Relaxed structures: Cd3ZnS2Se2

In Cd3ZnS2Se2, every Zn atom was replaced by Be, Mg or Hg. Each began in the structure of Cd3ZnS2Se2, and the atoms and the lattice relaxed within its symmetry.

Cd3ZnS2Se2 (R3m), relaxed in HSE06 (our DFT code):
{"group": "R3m", "cell": {"a": 4.169, "c": 41.019}, "sites": [["Cd", "3a", 0, 0, 0.5042], ["Cd", "3a", 0, 0, 0.7479], ["Cd", "3a", 0, 0, 0.9986], ["S", "3a", 0, 0, 0.1914], ["S", "3a", 0, 0, 0.6861], ["Se", "3a", 0, 0, 0.4396], ["Se", "3a", 0, 0, 0.9337], ["Zn", "3a", 0, 0, 0.2485]]}

Cd3ZnS2Se2 (R3m), relaxed in r2SCAN (our DFT code):
{"group": "R3m", "cell": {"a": 4.156, "c": 40.955}, "sites": [["Cd", "3a", 0, 0, 0.5044], ["Cd", "3a", 0, 0, 0.7478], ["Cd", "3a", 0, 0, 0.9983], ["S", "3a", 0, 0, 0.1917], ["S", "3a", 0, 0, 0.686], ["Se", "3a", 0, 0, 0.4398], ["Se", "3a", 0, 0, 0.9335], ["Zn", "3a", 0, 0, 0.2486]]}

Cd3ZnS2Se2 (R3m), relaxed in LDA (VASP):
{"group": "R3m", "cell": {"a": 4.084, "c": 40.254}, "sites": [["Cd", "3a", 0, 0, 0.5044], ["Cd", "3a", 0, 0, 0.7477], ["Cd", "3a", 0, 0, 0.9983], ["S", "3a", 0, 0, 0.1917], ["S", "3a", 0, 0, 0.6859], ["Se", "3a", 0, 0, 0.4398], ["Se", "3a", 0, 0, 0.9335], ["Zn", "3a", 0, 0, 0.2487]]}

Cd3ZnS2Se2 (R3m), relaxed in r2SCAN+D3(BJ)-ATM (our DFT code):
{"group": "R3m", "cell": {"a": 4.138, "c": 40.81}, "sites": [["Cd", "3a", 0, 0, 0.5044], ["Cd", "3a", 0, 0, 0.7477], ["Cd", "3a", 0, 0, 0.9982], ["S", "3a", 0, 0, 0.1918], ["S", "3a", 0, 0, 0.686], ["Se", "3a", 0, 0, 0.4399], ["Se", "3a", 0, 0, 0.9335], ["Zn", "3a", 0, 0, 0.2486]]}

Cd3ZnS2Se2 (R3m), relaxed in MS-PBEl (VASP):
{"group": "R3m", "cell": {"a": 4.189, "c": 41.235}, "sites": [["Cd", "3a", 0, 0, 0.5041], ["Cd", "3a", 0, 0, 0.7479], ["Cd", "3a", 0, 0, 0.9983], ["S", "3a", 0, 0, 0.1917], ["S", "3a", 0, 0, 0.686], ["Se", "3a", 0, 0, 0.4396], ["Se", "3a", 0, 0, 0.9336], ["Zn", "3a", 0, 0, 0.2487]]}

Cd3ZnS2Se2 (R3m), relaxed in HISS (our DFT code):
{"group": "R3m", "cell": {"a": 4.144, "c": 40.79}, "sites": [["Cd", "3a", 0, 0, 0.5043], ["Cd", "3a", 0, 0, 0.7479], ["Cd", "3a", 0, 0, 0.9985], ["S", "3a", 0, 0, 0.1914], ["S", "3a", 0, 0, 0.686], ["Se", "3a", 0, 0, 0.4396], ["Se", "3a", 0, 0, 0.9337], ["Zn", "3a", 0, 0, 0.2485]]}

Cd3BeS2Se2 (R3m), relaxed in HSE06 (our DFT code):
{"group": "R3m", "cell": {"a": 4.069, "c": 40.456}, "sites": [["Be", "3a", 0, 0, 0.2472], ["Cd", "3a", 0, 0, 0.5068], ["Cd", "3a", 0, 0, 0.7474], ["Cd", "3a", 0, 0, 0.9951], ["S", "3a", 0, 0, 0.1963], ["S", "3a", 0, 0, 0.6854], ["Se", "3a", 0, 0, 0.4419], ["Se", "3a", 0, 0, 0.9299]]}

Cd3BeS2Se2 (R3m), relaxed in PBEsol (our DFT code):
{"group": "R3m", "cell": {"a": 4.029, "c": 40.128}, "sites": [["Be", "3a", 0, 0, 0.2476], ["Cd", "3a", 0, 0, 0.5067], ["Cd", "3a", 0, 0, 0.7472], ["Cd", "3a", 0, 0, 0.9951], ["S", "3a", 0, 0, 0.1963], ["S", "3a", 0, 0, 0.6853], ["Se", "3a", 0, 0, 0.4419], ["Se", "3a", 0, 0, 0.9299]]}

Cd3BeS2Se2 (R3m), relaxed in r2SCAN (our DFT code):
{"group": "R3m", "cell": {"a": 4.063, "c": 40.497}, "sites": [["Be", "3a", 0, 0, 0.7528], ["Cd", "3a", 0, 0, 0.0049], ["Cd", "3a", 0, 0, 0.2527], ["Cd", "3a", 0, 0, 0.4934], ["S", "3a", 0, 0, 0.3146], ["S", "3a", 0, 0, 0.8037], ["Se", "3a", 0, 0, 0.07], ["Se", "3a", 0, 0, 0.558]]}

Cd3BeS2Se2 (R3m), relaxed in LDA (VASP):
{"group": "R3m", "cell": {"a": 3.994, "c": 39.803}, "sites": [["Be", "3a", 0, 0, 0.2477], ["Cd", "3a", 0, 0, 0.5066], ["Cd", "3a", 0, 0, 0.7472], ["Cd", "3a", 0, 0, 0.995], ["S", "3a", 0, 0, 0.1964], ["S", "3a", 0, 0, 0.6853], ["Se", "3a", 0, 0, 0.4419], ["Se", "3a", 0, 0, 0.9298]]}

Cd3BeS2Se2 (R3m), relaxed in r2SCAN+D3(BJ)-ATM (our DFT code):
{"group": "R3m", "cell": {"a": 4.043, "c": 40.391}, "sites": [["Be", "3a", 0, 0, 0.2473], ["Cd", "3a", 0, 0, 0.5066], ["Cd", "3a", 0, 0, 0.7472], ["Cd", "3a", 0, 0, 0.9949], ["S", "3a", 0, 0, 0.1964], ["S", "3a", 0, 0, 0.6854], ["Se", "3a", 0, 0, 0.4421], ["Se", "3a", 0, 0, 0.93]]}

Cd3BeS2Se2 (R3m), relaxed in MS-PBEl (VASP):
{"group": "R3m", "cell": {"a": 4.092, "c": 40.722}, "sites": [["Be", "3a", 0, 0, 0.7528], ["Cd", "3a", 0, 0, 0.005], ["Cd", "3a", 0, 0, 0.2525], ["Cd", "3a", 0, 0, 0.4934], ["S", "3a", 0, 0, 0.3145], ["S", "3a", 0, 0, 0.8036], ["Se", "3a", 0, 0, 0.07], ["Se", "3a", 0, 0, 0.5581]]}

Cd3MgS2Se2 (R3m), relaxed in HSE06 (our DFT code):
{"group": "R3m", "cell": {"a": 4.22, "c": 41.272}, "sites": [["Cd", "3a", 0, 0, 0.0001], ["Cd", "3a", 0, 0, 0.503], ["Cd", "3a", 0, 0, 0.7482], ["Mg", "3a", 0, 0, 0.2487], ["S", "3a", 0, 0, 0.1894], ["S", "3a", 0, 0, 0.6865], ["Se", "3a", 0, 0, 0.4386], ["Se", "3a", 0, 0, 0.9356]]}

Cd3MgS2Se2 (R3m), relaxed in PBEsol (our DFT code):
{"group": "R3m", "cell": {"a": 4.184, "c": 40.908}, "sites": [["Cd", "3a", 0, 0, 0.2519], ["Cd", "3a", 0, 0, 0.4972], ["Cd", "3a", 0, 0, 0.9996], ["Mg", "3a", 0, 0, 0.7513], ["S", "3a", 0, 0, 0.3134], ["S", "3a", 0, 0, 0.8111], ["Se", "3a", 0, 0, 0.064], ["Se", "3a", 0, 0, 0.5614]]}

Cd3MgS2Se2 (R3m), relaxed in r2SCAN (our DFT code):
{"group": "R3m", "cell": {"a": 4.214, "c": 41.216}, "sites": [["Cd", "3a", 0, 0, 0.0001], ["Cd", "3a", 0, 0, 0.5029], ["Cd", "3a", 0, 0, 0.7481], ["Mg", "3a", 0, 0, 0.2488], ["S", "3a", 0, 0, 0.1894], ["S", "3a", 0, 0, 0.6865], ["Se", "3a", 0, 0, 0.4387], ["Se", "3a", 0, 0, 0.9356]]}

Cd3MgS2Se2 (R3m), relaxed in LDA (VASP):
{"group": "R3m", "cell": {"a": 4.146, "c": 40.526}, "sites": [["Cd", "3a", 0, 0, 0.0003], ["Cd", "3a", 0, 0, 0.5029], ["Cd", "3a", 0, 0, 0.7481], ["Mg", "3a", 0, 0, 0.2487], ["S", "3a", 0, 0, 0.189], ["S", "3a", 0, 0, 0.6865], ["Se", "3a", 0, 0, 0.4386], ["Se", "3a", 0, 0, 0.9359]]}

Cd3MgS2Se2 (R3m), relaxed in r2SCAN+D3(BJ)-ATM (our DFT code):
{"group": "R3m", "cell": {"a": 4.197, "c": 41.048}, "sites": [["Cd", "3a", 0, 0, 0], ["Cd", "3a", 0, 0, 0.503], ["Cd", "3a", 0, 0, 0.7481], ["Mg", "3a", 0, 0, 0.2488], ["S", "3a", 0, 0, 0.1894], ["S", "3a", 0, 0, 0.6864], ["Se", "3a", 0, 0, 0.4387], ["Se", "3a", 0, 0, 0.9356]]}

Cd3MgS2Se2 (R3m), relaxed in MS-PBEl (VASP):
{"group": "R3m", "cell": {"a": 4.248, "c": 41.513}, "sites": [["Cd", "3a", 0, 0, 0], ["Cd", "3a", 0, 0, 0.2517], ["Cd", "3a", 0, 0, 0.4972], ["Mg", "3a", 0, 0, 0.7513], ["S", "3a", 0, 0, 0.3134], ["S", "3a", 0, 0, 0.8106], ["Se", "3a", 0, 0, 0.0644], ["Se", "3a", 0, 0, 0.5614]]}

Cd3HgS2Se2 (R3m), relaxed in HSE06 (our DFT code):
{"group": "R3m", "cell": {"a": 4.258, "c": 41.761}, "sites": [["Cd", "3a", 0, 0, 0.002], ["Cd", "3a", 0, 0, 0.5016], ["Cd", "3a", 0, 0, 0.7483], ["Hg", "3a", 0, 0, 0.248], ["S", "3a", 0, 0, 0.1867], ["S", "3a", 0, 0, 0.6873], ["Se", "3a", 0, 0, 0.4378], ["Se", "3a", 0, 0, 0.9382]]}

Cd3HgS2Se2 (R3m), relaxed in PBEsol (our DFT code):
{"group": "R3m", "cell": {"a": 4.217, "c": 41.367}, "sites": [["Cd", "3a", 0, 0, 0.2517], ["Cd", "3a", 0, 0, 0.4984], ["Cd", "3a", 0, 0, 0.9978], ["Hg", "3a", 0, 0, 0.7521], ["S", "3a", 0, 0, 0.3127], ["S", "3a", 0, 0, 0.8135], ["Se", "3a", 0, 0, 0.0615], ["Se", "3a", 0, 0, 0.5622]]}

Cd3HgS2Se2 (R3m), relaxed in r2SCAN (our DFT code):
{"group": "R3m", "cell": {"a": 4.253, "c": 41.727}, "sites": [["Cd", "3a", 0, 0, 0.0021], ["Cd", "3a", 0, 0, 0.5016], ["Cd", "3a", 0, 0, 0.7483], ["Hg", "3a", 0, 0, 0.2479], ["S", "3a", 0, 0, 0.1865], ["S", "3a", 0, 0, 0.6873], ["Se", "3a", 0, 0, 0.4378], ["Se", "3a", 0, 0, 0.9384]]}

Cd3HgS2Se2 (R3m), relaxed in LDA (VASP):
{"group": "R3m", "cell": {"a": 4.18, "c": 41.016}, "sites": [["Cd", "3a", 0, 0, 0.2518], ["Cd", "3a", 0, 0, 0.4985], ["Cd", "3a", 0, 0, 0.9977], ["Hg", "3a", 0, 0, 0.7522], ["S", "3a", 0, 0, 0.3127], ["S", "3a", 0, 0, 0.8136], ["Se", "3a", 0, 0, 0.0614], ["Se", "3a", 0, 0, 0.5622]]}

Cd3HgS2Se2 (R3m), relaxed in r2SCAN+D3(BJ)-ATM (our DFT code):
{"group": "R3m", "cell": {"a": 4.236, "c": 41.558}, "sites": [["Cd", "3a", 0, 0, 0.2517], ["Cd", "3a", 0, 0, 0.4984], ["Cd", "3a", 0, 0, 0.9978], ["Hg", "3a", 0, 0, 0.7522], ["S", "3a", 0, 0, 0.3127], ["S", "3a", 0, 0, 0.8135], ["Se", "3a", 0, 0, 0.0615], ["Se", "3a", 0, 0, 0.5622]]}

Cd3HgS2Se2 (R3m), relaxed in MS-PBEl (VASP):
{"group": "R3m", "cell": {"a": 4.285, "c": 41.96}, "sites": [["Cd", "3a", 0, 0, 0.2516], ["Cd", "3a", 0, 0, 0.4984], ["Cd", "3a", 0, 0, 0.9982], ["Hg", "3a", 0, 0, 0.7517], ["S", "3a", 0, 0, 0.3128], ["S", "3a", 0, 0, 0.8132], ["Se", "3a", 0, 0, 0.062], ["Se", "3a", 0, 0, 0.5623]]}

Cd3HgS2Se2 (R3m), relaxed in HISS (our DFT code):
{"group": "R3m", "cell": {"a": 4.231, "c": 41.505}, "sites": [["Cd", "3a", 0, 0, 0.0019], ["Cd", "3a", 0, 0, 0.5017], ["Cd", "3a", 0, 0, 0.7483], ["Hg", "3a", 0, 0, 0.248], ["S", "3a", 0, 0, 0.1868], ["S", "3a", 0, 0, 0.6873], ["Se", "3a", 0, 0, 0.4378], ["Se", "3a", 0, 0, 0.9381]]}
